Relaxed structures: FePtPdCu

In FePtPdCu, one Pd atom in 8 was replaced by Co, Ag or Pb. All runs used one cell of 32 atoms, in which the atoms and the lattice relaxed.

Co substituting for Pd in FePtPdCu (I-4m2), 1 in 8, spin-polarized, relaxed in r2SCAN:
{"group": "I-4m2", "cell": {"a": 7.887, "c": 13.854}, "sites": [["Co", "2c", 0, 0.5, 0.25], ["Cu", "8i", 0, 0.2491, 0.8749], ["Cu", "8i", 0, 0.2544, 0.3738], ["Fe", "8i", 0, 0.2505, 0.6248], ["Fe", "8i", 0, 0.2566, 0.1283], ["Pd", "2d", 0, 0.5, 0.75], ["Pd", "4e", 0, 0, 0.2506], ["Pd", "8g", 0.2496, 0.2496, 0], ["Pt", "2a", 0, 0, 0], ["Pt", "2b", 0, 0, 0.5], ["Pt", "4f", 0, 0.5, 0.5003], ["Pt", "8h", 0.2482, 0.2518, 0.25]]}

Co substituting for Pd in FePtPdCu (I-4m2), 1 in 8, spin-polarized, relaxed in PBEsol:
{"group": "I-4m2", "cell": {"a": 7.753, "c": 13.989}, "sites": [["Co", "2c", 0, 0.5, 0.25], ["Cu", "8i", 0, 0.2488, 0.8747], ["Cu", "8i", 0, 0.2544, 0.374], ["Fe", "8i", 0, 0.2501, 0.6251], ["Fe", "8i", 0, 0.2583, 0.1282], ["Pd", "2d", 0, 0.5, 0.75], ["Pd", "4e", 0, 0, 0.25], ["Pd", "8g", 0.2496, 0.2496, 0], ["Pt", "2a", 0, 0, 0], ["Pt", "2b", 0, 0, 0.5], ["Pt", "4f", 0, 0.5, 0.5012], ["Pt", "8h", 0.2473, 0.2527, 0.25]]}

Ag substituting for Pd in FePtPdCu (I-4m2), 1 in 8, spin-polarized, relaxed in r2SCAN:
{"group": "I-4m2", "cell": {"a": 7.898, "c": 14.004}, "sites": [["Ag", "2a", 0, 0, 0], ["Cu", "8i", 0, 0.2491, 0.6252], ["Cu", "8i", 0, 0.2514, 0.1255], ["Fe", "8i", 0, 0.2497, 0.3746], ["Fe", "8i", 0, 0.2554, 0.8735], ["Pd", "2b", 0, 0, 0.5], ["Pd", "4f", 0, 0.5, 0.0005], ["Pd", "8h", 0.2499, 0.2501, 0.25], ["Pt", "2c", 0, 0.5, 0.25], ["Pt", "2d", 0, 0.5, 0.75], ["Pt", "4e", 0, 0, 0.2486], ["Pt", "8g", 0.2496, 0.2496, 0.5]]}

Ag substituting for Pd in FePtPdCu (I-4m2), 1 in 8, spin-polarized, relaxed in PBEsol:
{"group": "I-4m2", "cell": {"a": 7.777, "c": 14.095}, "sites": [["Ag", "2c", 0, 0.5, 0.25], ["Cu", "8i", 0, 0.2486, 0.3755], ["Cu", "8i", 0, 0.2507, 0.8752], ["Fe", "8i", 0, 0.2449, 0.1237], ["Fe", "8i", 0, 0.2502, 0.6246], ["Pd", "2d", 0, 0.5, 0.75], ["Pd", "4e", 0, 0, 0.2505], ["Pd", "8g", 0.2499, 0.2499, 0.5], ["Pt", "2a", 0, 0, 0], ["Pt", "2b", 0, 0, 0.5], ["Pt", "4f", 0, 0.5, 0.0012], ["Pt", "8h", 0.2494, 0.2506, 0.75]]}

Pb substituting for Pd in FePtPdCu (I-4m2), 1 in 8, spin-polarized, relaxed in r2SCAN:
{"group": "I-4m2", "cell": {"a": 7.885, "c": 14.269}, "sites": [["Cu", "8i", 0, 0.2433, 0.3782], ["Cu", "8i", 0, 0.2523, 0.8756], ["Fe", "8i", 0, 0.237, 0.1207], ["Fe", "8i", 0, 0.2513, 0.6235], ["Pb", "2c", 0, 0.5, 0.25], ["Pd", "2d", 0, 0.5, 0.75], ["Pd", "4e", 0, 0, 0.2508], ["Pd", "8g", 0.2498, 0.2498, 0], ["Pt", "2a", 0, 0, 0], ["Pt", "2b", 0, 0, 0.5], ["Pt", "4f", 0, 0.5, 0.002], ["Pt", "8h", 0.2474, 0.2526, 0.75]]}

Pb substituting for Pd in FePtPdCu (I-4m2), 1 in 8, spin-polarized, relaxed in PBEsol:
{"group": "I-4m2", "cell": {"a": 7.775, "c": 14.307}, "sites": [["Cu", "8i", 0, 0.2426, 0.3778], ["Cu", "8i", 0, 0.2521, 0.8759], ["Fe", "8i", 0, 0.2376, 0.1214], ["Fe", "8i", 0, 0.2521, 0.6233], ["Pb", "2c", 0, 0.5, 0.25], ["Pd", "2d", 0, 0.5, 0.75], ["Pd", "4e", 0, 0, 0.2506], ["Pd", "8g", 0.2498, 0.2498, 0], ["Pt", "2a", 0, 0, 0], ["Pt", "2b", 0, 0, 0.5], ["Pt", "4f", 0, 0.5, 0.0024], ["Pt", "8h", 0.2467, 0.2533, 0.75]]}
